Relaxed structures: BaCuGe3

Films of BaCuGe3 with (100) faces were cut to different thicknesses. Each has the bulk's composition, and bare surfaces. Indices refer to the conventional cell of the ordered crystal (I4mm). The in-plane lattice was held at the bulk's, and all atoms relaxed.

BaCuGe3 (I4mm), relaxed in PBEsol (GPAW):
{"group": "I4mm", "cell": {"a": 4.521, "c": 10.107}, "sites": [["Ba", "2a", 0, 0, 0.9998], ["Cu", "2a", 0, 0, 0.6429], ["Ge", "2a", 0, 0, 0.3936], ["Ge", "4b", 0, 0.5, 0.2503]]}

BaCuGe3 (I4mm), relaxed in r2SCAN+SOC (our DFT code):
{"group": "I4mm", "cell": {"a": 4.554, "c": 10.218}, "sites": [["Ba", "2a", 0, 0, 0.0001], ["Cu", "2a", 0, 0, 0.6441], ["Ge", "2a", 0, 0, 0.3918], ["Ge", "4b", 0, 0.5, 0.2504]]}

The (100) surface of BaCuGe3 (I4mm), 4.5 Å film, relaxed in r2SCAN (our DFT code):
10
Lattice="10.221 0 0 0 4.5532 0 0 0 15.2527" pbc="T T F"
Ba 5.085 2.277 6.214
Ge 7.796 0 6.348
Ge 2.478 0 6.495
Ge 9.157 2.277 6.674
Cu 1.412 2.277 6.836
Cu 6.523 0 8.416
Ge 4.047 0 8.579
Ge 7.588 2.277 8.758
Ge 2.686 2.277 8.904
Ba 10.196 0 9.038

The (100) surface of BaCuGe3 (I4mm), 4.5 Å film, relaxed in PBEsol (GPAW):
10
Lattice="10.1069 0 0 0 4.5222 0 0 0 15.2527" pbc="T T F"
Ba 5.022 2.261 6.243
Ge 7.698 0 6.348
Ge 2.448 0 6.506
Ge 9.066 2.261 6.639
Cu 1.406 2.261 6.816
Cu 6.459 0 8.436
Ge 4.013 0 8.614
Ge 7.501 2.261 8.747
Ge 2.644 2.261 8.905
Ba 10.075 0 9.01

The (100) surface of BaCuGe3 (I4mm), 4.5 Å film, relaxed in r2SCAN+SOC (our DFT code):
10
Lattice="10.2184 0 0 0 4.5535 0 0 0 15.2527" pbc="T T F"
Ba 5.084 2.277 6.217
Ge 7.794 0 6.346
Ge 2.477 0 6.498
Ge 9.156 2.277 6.669
Cu 1.412 2.277 6.838
Cu 6.521 0 8.414
Ge 4.047 0 8.583
Ge 7.586 2.277 8.754
Ge 2.685 2.277 8.906
Ba 10.193 0 9.036

The (100) surface of BaCuGe3 (I4mm), 6.8 Å film, relaxed in r2SCAN (our DFT code):
15
Lattice="10.221 0 0 0 4.5532 0 0 0 17.5054" pbc="T T F"
Ba 5.158 2.277 6.403
Ge 2.5 0 6.531
Ge 7.69 0 6.468
Ge 9.092 2.277 6.517
Cu 1.414 2.277 6.709
Ba 0.031 0 8.753
Ge 4.029 0 8.753
Cu 6.565 0 8.753
Ge 2.665 2.277 8.753
Ge 7.678 2.277 8.753
Cu 1.414 2.277 10.797
Ge 2.5 0 10.975
Ge 7.69 0 11.037
Ge 9.092 2.277 10.988
Ba 5.158 2.277 11.102

The (100) surface of BaCuGe3 (I4mm), 6.8 Å film, relaxed in PBEsol (GPAW):
15
Lattice="10.1069 0 0 0 4.5222 0 0 0 17.5054" pbc="T T F"
Ba 5.099 2.261 6.437
Ge 2.469 0 6.524
Ge 7.616 0 6.506
Ge 9 2.261 6.511
Cu 1.394 2.261 6.686
Ba 0.039 0 8.753
Ge 3.981 0 8.753
Cu 6.476 0 8.753
Ge 2.615 2.261 8.753
Ge 7.598 2.261 8.753
Cu 1.394 2.261 10.819
Ge 2.469 0 10.981
Ge 7.616 0 10.999
Ge 9 2.261 10.994
Ba 5.099 2.261 11.068

The (100) surface of BaCuGe3 (I4mm), 6.8 Å film, relaxed in r2SCAN+SOC (our DFT code):
15
Lattice="10.2184 0 0 0 4.5535 0 0 0 17.5054" pbc="T T F"
Ba 5.155 2.277 6.403
Ge 2.503 0 6.526
Ge 7.688 0 6.469
Ge 9.09 2.277 6.518
Cu 1.413 2.277 6.706
Ba 0.033 0 8.753
Ge 4.025 0 8.753
Cu 6.563 0 8.753
Ge 2.661 2.277 8.753
Ge 7.676 2.277 8.753
Cu 1.413 2.277 10.799
Ge 2.503 0 10.979
Ge 7.688 0 11.037
Ge 9.09 2.277 10.987
Ba 5.155 2.277 11.103

The (100) surface of BaCuGe3 (I4mm), 9.0 Å film, relaxed in r2SCAN (our DFT code):
20
Lattice="10.221 0 0 0 4.5532 0 0 0 19.7581" pbc="T T F"
Ge 7.688 0 6.422
Ba 5.161 2.277 6.378
Ge 2.497 0 6.581
Ge 9.09 2.277 6.551
Cu 1.358 2.277 6.73
Ge 4.056 0 8.67
Cu 6.605 0 8.737
Ge 2.621 2.277 8.749
Ge 7.665 2.277 8.72
Ba 0.007 0 8.818
Ba 5.117 2.277 10.94
Ge 2.555 0 11.038
Ge 7.731 0 11.009
Cu 1.494 2.277 11.021
Ge 9.167 2.277 11.088
Cu 6.468 0 13.028
Ge 3.979 0 13.207
Ge 7.607 2.277 13.177
Ge 2.577 2.277 13.336
Ba 0.051 0 13.38

The (100) surface of BaCuGe3 (I4mm), 9.0 Å film, relaxed in PBEsol (GPAW):
20
Lattice="10.1069 0 0 0 4.5222 0 0 0 19.7581" pbc="T T F"
Ba 5.092 2.261 6.43
Ge 7.598 0 6.457
Ge 9.007 2.261 6.548
Ge 2.453 0 6.583
Cu 1.361 2.261 6.717
Ge 4.023 0 8.685
Ge 7.582 2.261 8.729
Ba 0.005 0 8.824
Cu 6.518 0 8.75
Ge 2.586 2.261 8.765
Ba 5.059 2.261 10.934
Ge 2.528 0 11.029
Ge 7.639 0 10.993
Cu 1.464 2.261 11.008
Ge 9.077 2.261 11.073
Cu 6.414 0 13.042
Ge 3.953 0 13.21
Ge 7.507 2.261 13.175
Ba 0.038 0 13.328
Ge 2.545 2.261 13.301

The (100) surface of BaCuGe3 (I4mm), 9.0 Å film, relaxed in r2SCAN+SOC (our DFT code):
20
Lattice="10.2184 0 0 0 4.5535 0 0 0 19.7581" pbc="T T F"
Ge 7.685 0 6.422
Ba 5.159 2.277 6.377
Ge 2.497 0 6.58
Ge 9.088 2.277 6.552
Cu 1.357 2.277 6.73
Ge 4.055 0 8.669
Cu 6.603 0 8.738
Ge 2.62 2.277 8.749
Ge 7.664 2.277 8.721
Ba 0.007 0 8.818
Ba 5.117 2.277 10.94
Ge 2.555 0 11.037
Ge 7.729 0 11.009
Cu 1.494 2.277 11.021
Ge 9.164 2.277 11.089
Cu 6.466 0 13.028
Ge 3.978 0 13.206
Ge 7.606 2.277 13.178
Ge 2.576 2.277 13.336
Ba 0.05 0 13.381
